Relaxed structures: RhPtCu2

In RhPtCu2, one Pt atom in 9 was replaced by Al, Fe or Au. All runs used one cell of 36 atoms, in which the atoms and the lattice relaxed.

RhPtCu2 (Cm), relaxed in r2SCAN:
{"group": "Cm", "cell": {"a": 4.631, "b": 2.672, "c": 8.715, "beta": 100.21}, "sites": [["Cu", "2a", 0.0848, 0.5, 0.7543], ["Cu", "2a", 0.415, 0, 0.2446], ["Pt", "2a", 0.3327, 0.5, 0.4988], ["Rh", "2a", 0, 0, 0.0001]]}

RhPtCu2 (Cm), relaxed in PBEsol:
{"group": "Cm", "cell": {"a": 4.604, "b": 2.657, "c": 8.68, "beta": 100.21}, "sites": [["Cu", "2a", 0.0847, 0.5, 0.7542], ["Cu", "2a", 0.415, 0, 0.2447], ["Pt", "2a", 0.3329, 0.5, 0.4988], ["Rh", "2a", 0, 0, 0.0001]]}

RhPtCu2 (Cm), relaxed in HSE06:
{"group": "Cm", "cell": {"a": 4.621, "b": 2.666, "c": 8.813, "beta": 100.05}, "sites": [["Cu", "2a", 0.0849, 0.5, 0.7553], ["Cu", "2a", 0.4151, 0, 0.2458], ["Pt", "2a", 0.1675, 0, 0.5011], ["Rh", "2a", 0.5, 0.5, 0]]}

Al substituting for Pt in RhPtCu2 (Cm), 1 in 9, relaxed in r2SCAN:
36
Lattice="4.0053 -6.9395 -0.0022 4.0071 6.9405 0 -1.3377 0.7723 8.5484" pbc="T T T"
Rh 4.005 -6.938 0.001
Rh 6.675 -2.313 0.001
Rh 2.672 0 0.003
Rh 5.342 0 0.001
Rh 1.336 2.313 0.005
Rh 4.007 2.313 0.003
Cu 4.004 -5.395 2.096
Cu 2.673 -3.086 2.094
Cu 5.339 -3.084 2.096
Cu 1.315 -0.781 2.099
Cu 4.008 -0.771 2.099
Cu 6.696 -0.781 2.099
Cu 2.67 1.543 2.101
Cu 5.343 1.541 2.099
Cu 4.005 3.878 2.099
Pt 4.002 -3.853 4.262
Pt 2.637 -1.542 4.256
Pt 5.37 -1.541 4.263
Pt 1.316 0.747 4.263
Pt 6.691 0.747 4.263
Pt 4.004 0.773 4.263
Pt 2.682 3.114 4.263
Pt 5.325 3.114 4.256
Al 4.006 5.399 4.276
Cu 2.666 -3.082 6.439
Cu 1.327 -0.774 6.437
Cu 4.005 -0.772 6.434
Cu -0.002 1.542 6.443
Cu 2.668 1.544 6.434
Cu 5.342 1.545 6.434
Cu 1.335 3.858 6.443
Cu 4.005 3.864 6.437
Cu 2.679 6.165 6.442
Rh 0.001 -1.543 8.54
Rh 2.67 -1.539 8.546
Rh 5.339 3.084 8.546

Al substituting for Pt in RhPtCu2 (Cm), 1 in 9, relaxed in PBEsol:
36
Lattice="3.9846 -6.9033 -0.0029 3.9861 6.9041 0 -1.3314 0.7687 8.5125" pbc="T T T"
Rh 3.984 -6.901 0.002
Rh 3.986 -2.299 -0.001
Rh 6.64 -2.301 0.002
Rh 2.657 0 0
Rh 5.314 0 -0.001
Rh 1.329 2.301 0.004
Rh 3.986 2.302 0
Rh 6.642 2.3 -0.001
Cu 3.984 -5.367 2.088
Cu 2.658 -3.069 2.086
Cu 5.311 -3.068 2.088
Cu 1.313 -0.775 2.091
Cu 3.987 -0.766 2.09
Cu 6.657 -0.775 2.091
Cu 2.657 1.535 2.091
Cu 5.314 1.533 2.09
Cu 3.985 3.853 2.091
Pt 3.982 -3.833 4.244
Pt 2.627 -1.534 4.239
Pt 5.339 -1.533 4.244
Pt 1.311 0.746 4.245
Pt 6.655 0.746 4.244
Pt 3.983 0.769 4.244
Pt 2.667 3.094 4.245
Pt 5.299 3.094 4.239
Al 3.985 5.371 4.259
Cu 2.65 -3.064 6.411
Cu 1.326 -0.766 6.409
Cu 3.983 -0.767 6.407
Cu -0.003 1.533 6.414
Cu 2.654 1.536 6.406
Cu 5.314 1.537 6.407
Cu 1.328 3.839 6.414
Cu 3.984 3.838 6.409
Cu 2.658 6.137 6.415
Rh 0 -1.534 8.504

Fe substituting for Pt in RhPtCu2 (Cm), 1 in 9, spin-polarized, relaxed in r2SCAN:
36
Lattice="4.0042 -6.9334 -0.001 4.0024 6.9324 0 -1.3356 0.7711 8.556" pbc="T T T"
Rh 4.004 -2.308 0
Rh 0.001 0.002 0
Rh 2.667 -0.005 0.002
Rh 5.34 -0.002 -0.001
Rh 1.337 2.309 -0.001
Rh 4.006 2.314 0.002
Rh 6.669 2.308 0
Rh 2.667 4.62 0
Cu 4.004 -5.394 2.096
Cu 2.669 -3.081 2.097
Cu 5.339 -3.082 2.096
Cu 1.313 -0.782 2.105
Cu 4.005 -0.772 2.101
Cu 6.691 -0.782 2.102
Cu 2.668 1.541 2.101
Cu 5.34 1.539 2.101
Cu 4.002 3.876 2.105
Pt 4.002 -3.851 4.267
Pt 2.635 -1.541 4.266
Pt 5.369 -1.541 4.267
Pt 1.316 0.744 4.267
Pt 6.687 0.743 4.267
Pt 4.002 0.771 4.267
Pt 2.682 3.11 4.267
Pt 5.32 3.11 4.266
Fe 4.001 5.393 4.28
Cu 2.665 -3.079 6.449
Cu 1.323 -0.775 6.442
Cu 4.003 -0.774 6.442
Cu 0 1.536 6.448
Cu 2.664 1.543 6.444
Cu 5.34 1.542 6.442
Cu 1.338 3.854 6.448
Cu 4.001 3.863 6.442
Cu 2.679 6.156 6.445
Rh 0.002 -1.542 8.553

Fe substituting for Pt in RhPtCu2 (Cm), 1 in 9, spin-polarized, relaxed in PBEsol:
36
Lattice="3.9766 -6.8854 -0.0016 3.9746 6.8843 0 -1.327 0.7662 8.5244" pbc="T T T"
Rh 0 -0.001 0
Rh 2.649 -0.004 0.005
Rh 5.303 -0.002 0.001
Rh 3.978 2.297 0.005
Rh 2.651 4.59 0
Cu 3.976 -5.357 2.087
Cu 2.651 -3.061 2.088
Cu 5.302 -3.06 2.087
Cu 1.301 -0.779 2.104
Cu 3.978 -0.769 2.095
Cu 6.649 -0.779 2.102
Cu 2.647 1.532 2.096
Cu 5.305 1.529 2.095
Cu 3.974 3.852 2.104
Pt 3.974 -3.824 4.249
Pt 2.615 -1.529 4.249
Pt 5.282 3.09 4.249
Pt 5.333 -1.53 4.251
Pt 1.305 0.736 4.252
Pt 6.641 0.736 4.251
Pt 3.973 0.766 4.252
Pt 2.665 3.091 4.252
Fe 3.973 5.355 4.263
Cu 2.648 -3.059 6.422
Cu 1.308 -0.772 6.412
Cu 3.974 -0.769 6.416
Cu -0.001 1.529 6.425
Cu 2.644 1.533 6.42
Cu 5.303 1.532 6.416
Cu 1.326 3.826 6.425
Cu 3.973 3.843 6.412
Cu 2.665 6.11 6.413
Rh 0 -1.53 8.521
Rh 2.649 -1.527 8.521
Rh -0.001 3.06 8.523
Rh 5.297 3.059 8.521

Au substituting for Pt in RhPtCu2 (Cm), 1 in 9, relaxed in r2SCAN:
36
Lattice="4.0218 -6.9625 -0.0004 4.0188 6.9608 0 -1.3407 0.7741 8.574" pbc="T T T"
Rh 2.684 -4.642 0.006
Rh 4.022 -2.324 0.006
Rh 0.001 0.003 0.011
Rh 1.339 2.321 0.003
Rh 2.677 4.638 0.011
Cu 4.022 -5.416 2.102
Cu 2.677 -3.093 2.097
Cu 5.362 -3.095 2.102
Cu 1.361 -0.767 2.087
Cu 4.021 -0.77 2.091
Cu 6.68 -0.763 2.091
Cu 2.684 1.544 2.09
Cu 5.356 1.544 2.091
Cu 4.024 3.845 2.087
Pt 4.02 -3.868 4.28
Pt 2.696 -1.547 4.275
Pt 5.343 -1.548 4.278
Pt 1.347 0.788 4.275
Pt 4.019 0.773 4.276
Pt 6.691 0.787 4.278
Pt 2.67 3.081 4.275
Pt 5.367 3.079 4.275
Au 4.018 5.415 4.282
Cu 2.676 -3.092 6.467
Cu 1.37 -0.761 6.474
Cu 4.021 -0.774 6.472
Cu -0.003 1.543 6.467
Cu 2.683 1.545 6.465
Cu 5.36 1.546 6.472
Cu 4.023 3.835 6.474
Cu 1.341 3.872 6.467
Cu 2.65 6.205 6.481
Rh 0.001 -1.547 8.562
Rh 1.34 0.775 8.565
Rh 4.018 0.774 8.569
Rh 2.678 3.092 8.565

Au substituting for Pt in RhPtCu2 (Cm), 1 in 9, relaxed in PBEsol:
36
Lattice="3.9975 -6.9219 -0.0014 3.9957 6.9208 0 -1.3338 0.7701 8.5404" pbc="T T T"
Rh 2.667 -4.615 0.005
Rh 3.998 -2.31 0.005
Rh 0.001 0.003 0.01
Rh 1.331 2.307 0.003
Rh 2.662 4.612 0.01
Cu 3.997 -5.384 2.093
Cu 2.661 -3.075 2.09
Cu 5.329 -3.077 2.093
Cu 1.35 -0.762 2.08
Cu 3.996 -0.765 2.084
Cu 6.643 -0.76 2.084
Cu 2.668 1.536 2.083
Cu 5.325 1.535 2.084
Cu 3.999 3.826 2.08
Pt 3.996 -3.845 4.262
Pt 2.679 -1.538 4.258
Pt 5.312 -1.538 4.26
Pt 1.338 0.783 4.258
Pt 3.996 0.769 4.259
Pt 6.652 0.783 4.26
Pt 2.655 3.063 4.258
Pt 5.336 3.062 4.258
Au 3.995 5.383 4.265
Cu 2.659 -3.073 6.44
Cu 1.357 -0.758 6.446
Cu 3.996 -0.768 6.445
Cu -0.004 1.535 6.44
Cu 2.666 1.537 6.438
Cu 5.327 1.538 6.445
Cu 1.332 3.849 6.44
Cu 3.998 3.818 6.446
Cu 2.637 6.167 6.453
Rh -0.001 -1.538 8.53
Rh 1.331 0.771 8.532
Rh 3.993 0.771 8.535
Rh 2.661 3.075 8.532

Au substituting for Pt in RhPtCu2 (Cm), 1 in 9, relaxed in HSE06:
36
Lattice="4.0139 -6.9488 0.0007 4.0109 6.947 0 -1.3369 0.7718 8.6773" pbc="T T T"
Rh 2.679 -4.633 0.003
Rh 4.015 -2.319 0.003
Rh 0.001 0.003 0.01
Rh 1.336 2.316 0.003
Rh 2.671 4.629 0.01
Cu 4.014 -5.405 2.127
Cu 2.675 -3.088 2.121
Cu 5.351 -3.09 2.127
Cu 1.357 -0.764 2.112
Cu 4.014 -0.77 2.115
Cu 6.669 -0.763 2.117
Cu 2.678 1.541 2.115
Cu 5.348 1.541 2.115
Cu 4.015 3.838 2.112
Pt 4.011 -3.86 4.333
Pt 2.693 -1.544 4.327
Pt 5.329 -1.544 4.332
Pt 1.345 0.788 4.328
Pt 4.011 0.772 4.328
Pt 6.676 0.788 4.332
Pt 2.664 3.072 4.328
Pt 5.358 3.071 4.327
Au 4.01 5.404 4.333
Cu 2.674 -3.087 6.546
Cu -0.001 1.54 6.547
Cu 2.679 1.541 6.545
Cu 1.34 3.862 6.547
Cu 1.364 -0.762 6.553
Cu 4.014 -0.772 6.553
Cu 5.349 1.542 6.553
Cu 4.016 3.832 6.553
Cu 2.651 6.188 6.56
Rh 0.003 -1.545 8.668
Rh 1.339 0.773 8.669
Rh 4.012 0.771 8.674
Rh 2.674 3.085 8.669
